Trigonal LaWP3 from first principles

LaWP3 was modelled from LaWN3 (R3c) by replacing N by P.

Structure relaxed by PBEsol in the program VASP.

Computing times, on virtual CPUs of a shared server
Method | k-points | One run
PBEsol (VASP) | 7×7×7 | 3.8 min on 2 CPUs
One run is the wall time to compute the 10-atom cell from scratch, at fixed geometry with those k-points, plus any analysis of its bands, orbitals and charges, which differs between methods.

A machine-learned potential finds that this structure, once disturbed, distorts and gains at least 142 meV per atom. The density of states is a broadened average over interpolated bands, and can be 20% or more from the value at the Fermi level itself. The orbitals' densities at the program's own Fermi level add up to more than the PBEsol density of states. Two such values in three are over 10% too low, and some by half. The formation energy's elemental references include orthorhombic P.

The crystal is trigonal, R-3c (No. 167, hexagonal axes), with a = 6.920 Å, c = 14.454 Å. Its sites are P 18e (0, 0.4194, 1/4); La 6a (0, 0, 1/4); W 6b (0, 0, 0).

Method | Formation energy (eV/atom) | Volume per atom (Å³) | Density of states at E_F (states/eV per atom)
PBEsol | −0.539 | 19.98 | 0.39

It has no band gap in PBEsol, and the states at the Fermi level are mainly W d and P p.